Relaxed structures: CoNi3Si4

In strained CoNi3Si4, one Co atom in 4 was replaced by Al, Mn or Fe. All runs used one cell of 32 atoms, in which the atoms and the lattice normal to the strained plane relaxed.

CoNi3Si4 (Pm), under +2% of biaxial strain in the (100) plane (on the ordered crystal's own axes), relaxed in PBEsol:
{"group": "Pm", "cell": {"a": 5.046, "b": 3.304, "c": 5.738, "beta": 90.15}, "sites": [["Co", "1b", 0.4927, 0.5, 0.693], ["Ni", "1a", 0.006, 0, 0.1926], ["Ni", "1a", 0.5068, 0, 0.3075], ["Ni", "1b", 0.9913, 0.5, 0.8081], ["Si", "1a", 0.1901, 0, 0.5847], ["Si", "1a", 0.6767, 0, 0.9159], ["Si", "1b", 0.3212, 0.5, 0.0757], ["Si", "1b", 0.8152, 0.5, 0.4225]]}

Al substituting for Co in CoNi3Si4 (Pm), under +2% of biaxial strain in the (100) plane (on the ordered crystal's own axes), 1 in 4, relaxed in PBEsol:
32
Lattice="0 5.7344 -5.1161 0 5.7419 5.0993 6.6086 -0.0037 -5.1077" pbc="T T T"
Ni 6.578 3.914 -7.62
Si 6.537 6.073 -6.753
Si 3.315 6.263 -6.754
Si 4.896 3.308 -6.106
Ni 5.004 6.799 -5.16
Ni 6.602 4.619 -5.061
Ni 3.377 4.681 -5.076
Ni 1.652 6.871 -5.087
Ni 6.536 10.419 -5.084
Si 6.466 2.449 -4.277
Si 3.447 8.187 -4.286
Si 3.318 2.357 -4.119
Si 6.595 8.095 -4.128
Si 1.652 5.148 -3.528
Si 4.918 11.02 -3.458
Si 4.995 5.282 -3.449
Co 5.041 1.75 -2.599
Co 1.652 1.775 -2.582
Co 4.872 7.488 -2.607
Al 1.652 7.606 -2.63
Ni 3.335 3.917 -2.512
Ni 3.191 9.705 -2.537
Si 3.375 6.077 -1.645
Si 6.598 6.267 -1.646
Si 5.017 3.312 -0.998
Si 1.652 3.3 -0.933
Si 1.652 9.207 -0.762
Ni 4.909 6.802 -0.052
Ni 1.652 6.883 -0.107
Ni 3.311 4.623 0.047
Si 1.652 5.382 1.613
Ni 0.114 3.971 2.579

Mn substituting for Co in CoNi3Si4 (Pm), under +2% of biaxial strain in the (100) plane (on the ordered crystal's own axes), 1 in 4, spin-polarized, relaxed in PBEsol:
32
Lattice="0 5.7269 -5.0581 0 5.7494 5.058 6.6086 -0.0112 -5.0581" pbc="T T T"
Ni 6.584 3.936 -7.548
Si 3.338 6.221 -6.707
Si 4.934 3.297 -5.981
Ni 1.652 6.837 -5.142
Ni 4.959 6.823 -5.104
Ni 3.283 4.625 -5.025
Si 3.328 2.358 -4.07
Si 3.298 8.129 -4.134
Si 6.585 8.096 -4.07
Si 1.652 5.314 -3.422
Si 4.942 5.302 -3.437
Si 4.97 11.04 -3.437
Co 1.652 1.741 -2.571
Co 5.048 1.759 -2.563
Mn 1.652 7.521 -2.58
Co 4.865 7.497 -2.563
Ni 3.329 3.948 -2.49
Ni 6.591 3.993 -2.501
Ni 3.322 9.731 -2.501
Si 0.031 6.181 -1.614
Si 3.273 6.181 -1.614
Si 6.575 6.232 -1.649
Si 1.652 3.313 -0.965
Si 4.979 3.308 -0.923
Si 1.652 9.055 -0.932
Ni 0.006 4.62 0.034
Ni 3.298 4.62 0.034
Ni 4.954 6.834 -0.046
Ni 1.652 6.853 -0.007
Ni 0.021 10.374 0.033
Si 0.006 2.402 0.924
Si 1.652 5.301 1.643

Fe substituting for Co in CoNi3Si4 (Pm), under +2% of biaxial strain in the (100) plane (on the ordered crystal's own axes), 1 in 4, relaxed in PBEsol:
32
Lattice="0 5.7252 -5.0424 0 5.7511 5.0461 6.6086 -0.0129 -5.0443" pbc="T T T"
Ni 6.598 3.948 -7.53
Si 3.315 6.206 -6.679
Si 4.951 3.298 -5.966
Ni 1.652 6.832 -5.106
Ni 4.953 6.827 -5.088
Ni 3.288 4.618 -5.01
Si 3.314 2.366 -4.075
Si 3.292 8.112 -4.086
Si 6.599 8.104 -4.073
Si 1.652 5.313 -3.408
Si 4.95 5.299 -3.426
Si 4.963 11.037 -3.424
Co 1.652 1.748 -2.561
Co 4.982 1.756 -2.557
Fe 1.652 7.491 -2.56
Co 4.931 7.494 -2.555
Ni 3.315 3.961 -2.486
Ni 6.596 3.978 -2.489
Ni 3.317 9.716 -2.487
Si 0.013 6.21 -1.626
Si 3.291 6.21 -1.626
Si 6.598 6.219 -1.635
Si 1.652 3.314 -0.947
Si 4.962 3.311 -0.922
Si 1.652 9.043 -0.941
Ni 0.004 4.629 0.031
Ni 3.3 4.629 0.031
Ni 1.652 6.848 -0.025
Ni 4.96 6.84 -0.043
Ni 0.017 10.369 0.036
Si 0.012 2.386 0.957
Si 1.652 5.302 1.628
